Computed properties of C28H24N2O4Se4 (P-1)

This crystal was built from C28H24N2O4S4 (P-1) by replacing S by Se. The last HSE06+D3 run on this cell left a force of 0.07 eV/Å, so it isn't at rest in the electronic state that this run found.

HSE06+D3: hybrid DFT (VASP), gave the structure
r2SCAN+D3(BJ): meta-GGA DFT (our DFT code), relaxed for itself

Computing times, on virtual CPUs of a shared AMD EPYC server
Method | k-points | One run
HSE06+D3 (VASP) | 3×2×2 | not given
r2SCAN+D3(BJ) (our DFT code) | 4×2×2 | 94 s on 2 CPUs
r2SCAN+rVV10 (our DFT code) | 4×2×2 | 53 s on 2 CPUs
DD-r2SCANH (VASP) | 2×1×1 | not given
One run is the wall time to compute the 62-atom cell from scratch, at fixed geometry with those k-points, plus any analysis of its bands, orbitals and charges, which differs between methods. One run of DD-r2SCANH (VASP) leaves out the run for its permittivity. Semilocal runs correct the energies, forces and stresses of HSE06+D3 (VASP) for a coarse k-mesh, and a single run's time leaves them out.

The formation energy's elemental references include diamond-cubic C. HSE06+D3 (VASP): In tests on layered crystals, this functional mostly had a layer's own lattice within 1%, but put the layers 2 to 3% too far apart. The HSE06+D3 k-mesh is coarse, which can put its gap about 0.05 eV off.

The crystal is triclinic (P-1). Its primitive cell in extended XYZ format, in Å:
62
Lattice="4.9257 -0.0257 0.0491 0.5618 11.0578 0.0105 0.831 3.9095 12.3015" pbc="T T T"
H 5.382 3.825 7.721
H 0.937 11.117 4.64
H 3.629 5.473 6.895
H 2.689 9.468 5.466
H 1.601 3.723 2.85
H 4.718 11.219 9.511
H 2.568 8.453 1.677
H 3.751 6.489 10.684
H 2.67 7.051 0.596
H 3.648 7.89 11.765
H 4.576 9.443 0.572
H 1.742 5.499 11.789
H 5.493 11.97 11.791
H 0.826 2.971 0.57
H 3.195 12.563 10.922
H 3.123 2.379 1.439
H 3.16 13.942 11.987
H 3.159 0.999 0.374
H 4.68 3.802 10.816
H 1.639 11.139 1.545
H 3.292 3.662 9.741
H 3.026 11.28 2.62
H 5.152 13.522 9.697
H 1.166 1.42 2.664
C 4.928 2.496 6.076
C 1.391 12.445 6.285
C 4.799 3.64 6.826
C 1.519 11.302 5.535
C 3.861 4.566 6.351
C 2.458 10.376 6.01
C 3.222 4.23 5.182
C 3.097 10.712 7.179
C 0.696 5.723 2.904
C 5.622 9.218 9.457
C 0.742 6.884 3.619
C 5.577 8.057 8.742
C 1.531 4.683 3.341
C 4.788 10.259 9.02
C 2.264 5.007 4.461
C 4.054 9.934 7.9
C 4.608 5.876 1.881
C 1.71 9.066 10.48
C 4.767 7.85 3.073
C 1.552 7.092 9.288
C 3.248 7.839 1.081
C 3.071 7.102 11.28
C 3.968 8.695 0.051
C 2.35 6.246 12.31
C 3.837 13.307 11.408
C 2.482 1.635 0.953
C 4.553 14.147 10.364
C 1.766 0.794 1.997
N 4.17 7.194 1.994
N 2.149 7.747 10.368
O 4.547 9.001 3.399
O 1.772 5.941 8.963
O 4.194 5.059 1.09
O 2.125 9.883 11.271
Se 1.892 6.764 5.04
Se 4.427 8.178 7.321
Se 3.802 2.557 4.584
Se 2.516 12.384 7.778

Property | HSE06+D3 | r2SCAN+D3(BJ)
Band gap (eV) | 1.84 | 1.22
Formation energy (eV/atom) | n/a | −0.135
Volume per atom (Å³) | 10.80 | 10.50

The hybrid DD-r2SCANH in the program VASP disagrees on the band gap, giving 2.59 eV. The machine-learned potential MACE-MPA-0+D3(BJ) has no result, as it relaxes the crystal to another structure.